Relaxed structures: Mg4SSe3

One point defect at a time was put into Mg4SSe3: S vacancy; Mg vacancy (site 4 of 4). The perfect cell has 32 atoms. Its lattice was held, and the atoms relaxed.

A neutral S vacancy in Mg4SSe3 (Pm), 32-atom cell, relaxed in PBEsol (VASP):
31
Lattice="-6.6864 0 -7.2251 6.6889 0 -7.2278 -6.6877 -8.3367 0.0013" pbc="T T T"
Se -2.5 -2.081 -13.267
Mg -3.271 -4.196 -12.055
Se -5.856 -8.293 -12
Se -9.131 -8.313 -9.591
Se -2.608 -8.288 -9.579
Se -2.608 -4.217 -9.579
Mg -0.003 -4.187 -9.576
Mg -6.526 -8.266 -9.483
Mg -6.526 -4.239 -9.483
Mg -10.124 -6.253 -8.432
Mg -3.755 -6.253 -8.424
S -5.882 -2.062 -8.437
Mg -3.413 -2.063 -8.437
S 0.806 -2.106 -8.439
Mg 3.275 -2.105 -8.438
Mg -6.495 -6.253 -6.303
Se -9.099 -6.253 -6.093
Se -2.587 -6.253 -6.103
Mg 0 -6.253 -6.113
Mg -6.607 -2.066 -6.07
Mg 0.081 -2.102 -6.071
Se -2.501 -2.087 -6.041
Mg -9.96 -8.309 -4.827
Se -5.874 -8.312 -4.823
Mg -3.294 -8.331 -4.792
Se -5.874 -4.193 -4.823
Mg -3.294 -4.174 -4.792
Se 0.83 -4.212 -4.775
Se -2.444 -4.192 -2.366
Mg -6.692 -8.318 -2.349
S -5.895 -6.253 -1.219

A neutral Mg vacancy (site 4 of 4) in Mg4SSe3 (Pm), 32-atom cell, spin-polarized, relaxed in PBEsol (VASP):
31
Lattice="-6.6864 0 -7.2251 6.6889 0 -7.2278 -6.6877 -8.3367 0.0013" pbc="T T T"
Se -2.422 -2.084 -13.296
Mg -3.3 -4.174 -12.038
Se 0.969 0 -12.033
Se 4.044 0 -9.727
Mg -6.629 -4.168 -9.556
Mg 0.059 -4.169 -9.557
Se -2.531 -4.139 -9.582
Se -2.431 0 -9.639
Mg 0.173 0 -9.548
S -5.887 -2.055 -8.486
Mg 3.258 -2.076 -8.451
Mg -10.11 -6.308 -8.41
Mg -3.43 -6.26 -8.449
S -5.894 -6.235 -8.396
S 0.793 -2.102 -8.397
Mg -3.422 -2.029 -8.411
Mg -6.751 -6.295 -6.074
Se -2.424 -6.253 -6.069
Mg 0.178 -6.242 -6.114
Mg -6.51 -2.094 -6.113
Mg -0.063 -2.042 -6.075
Se -9.338 -6.372 -5.961
Se -2.65 -1.965 -5.963
Se -5.885 -4.215 -4.809
Mg -3.301 -4.163 -4.811
Se 0.802 -4.121 -4.81
Se 0.845 0 -4.814
Mg 3.413 0 -4.83
Se -2.532 -4.197 -2.355
Mg -0.048 0 -2.387
S -5.888 -6.281 -1.259
